Relaxed structures: CrFeB8

In CrFeB8, every Cr atom was replaced by V or Mn. Each began in the structure of CrFeB8, and the atoms and the lattice relaxed within its symmetry.

MnFeB8 (P2/m), spin-polarized, relaxed in PBEsol (VASP):
{"group": "P2/m", "cell": {"a": 4.518, "b": 2.964, "c": 5.289, "beta": 90.05}, "sites": [["B", "2m", 0.1627, 0, 0.3711], ["B", "2m", 0.2433, 0, 0.6864], ["B", "2n", 0.2554, 0.5, 0.1848], ["B", "2n", 0.3353, 0.5, 0.8704], ["Fe", "1a", 0, 0, 0], ["Mn", "1h", 0.5, 0.5, 0.5]]}
